Computed properties of Ga6Al2SbAs7 (P3m1)

This crystal was modelled from Ga6Al2PAs7 (P3m1; itself made from GaAs by substitution) by replacing P by Sb.

Structure relaxed by PBEsol in the program VASP. Relaxed separately: the machine-learned potential MACE-MPA-0.

Computing times, on virtual CPUs of a shared server
Method | k-points | One run
PBEsol (VASP) | 7×7×1 | 5.6 min on 1 CPU
r2SCAN (VASP) | 7×7×1 | 32 min on 2 CPUs
MACE-MPA-0 | n/a | under 1 s on 1 CPU
One run is the wall time to compute the 16-atom cell from scratch, at fixed geometry with those k-points, plus any analysis of its bands, orbitals and charges, which differs between methods.

The crystal is trigonal (P3m1). Its primitive cell in POSCAR format:
Ga6Al2SbAs7
1.0
4.0381 0 0
-2.019 -3.4971 0
0 0 -26.6259
Al Sb Ga As
2 1 6 7
Direct
0.3333 0.6667 0.6221
0.6667 0.3333 0.0076
0.6667 0.3333 0.9072
0.6667 0.3333 0.745
0.3333 0.6667 0.867
0.6667 0.3333 0.4988
0.6667 0.3333 0.2532
0.3333 0.6667 0.376
0.3333 0.6667 0.1304
0.3333 0.6667 0.7753
0.6667 0.3333 0.6525
0.3333 0.6667 0.5294
0.6667 0.3333 0.4062
0.3333 0.6667 0.2834
0.6667 0.3333 0.1605
0.3333 0.6667 0.0375

Property | PBEsol | MACE-MPA-0
Formation energy (eV/atom) | −0.290 | −0.346
Volume per atom (Å³) | 23.50 | 24.32
Bulk modulus (GPa) | n/a | 66

It has no band gap in PBEsol.

At 0 K, MACE-MPA-0 finds no imaginary vibration in a supercell of 64 atoms.